Computed properties of NaPbSb (F-43m)

The starting structure is a calculated one from the Open Quantum Materials Database.

How was it computed?
The geometry is from r2SCAN (VASP, 450 eV cutoff) under symmetry constraints. Values from PBEsol (VASP), the machine-learned potential MACE-MPA-0 and r2SCAN+D3(BJ) (GPAW) follow a separate relaxation.

Computing times, on virtual CPUs of a shared AMD EPYC server
Method | k-points | One run
r2SCAN (VASP) | 7×7×7 | not given
r2SCAN (GPAW) | 7×7×7 | 67 s on 2 CPUs
PBEsol (VASP) | 7×7×7 | not given
r2SCAN+D3(BJ) (GPAW) | 7×7×7 | 64 s on 2 CPUs
HSE06 (VASP) | 4×4×4 | not given
MACE-MPA-0 | n/a | under 1 s on 1 CPU
One run is the wall time to compute the 3-atom cell from scratch, at fixed geometry with those k-points, plus any analysis of its bands, orbitals and charges, which differs between methods.

Where are the atoms?
data_NaPbSb
_symmetry_space_group_name_H-M 'F-43m'
_symmetry_Int_Tables_number 216
_cell_length_a 7.461
_cell_length_b 7.461
_cell_length_c 7.461
_cell_angle_alpha 90
_cell_angle_beta 90
_cell_angle_gamma 90
loop_
_atom_site_label
_atom_site_fract_x
_atom_site_fract_y
_atom_site_fract_z
Na1 0 0 0
Sb1 0.25 0.25 0.25
Pb1 0 0 0.5

What is known of its stability?
At 0 K, PBEsol finds almost no stiffness against one strain.

What does the calculation predict?
Property | Method and value
Formation energy (eV/atom) | r2SCAN gives −0.271, PBEsol gives −0.150, MACE-MPA-0 gives −0.200
Volume per atom (Å³) | r2SCAN gives 34.61, PBEsol gives 33.59, MACE-MPA-0 gives 34.56, r2SCAN+D3(BJ) gives 33.86
Bulk modulus (GPa) | MACE-MPA-0 gives 27
Highest TO phonon at Γ (cm⁻¹) | PBEsol gives 139, MACE-MPA-0 gives 127

It has no band gap in r2SCAN.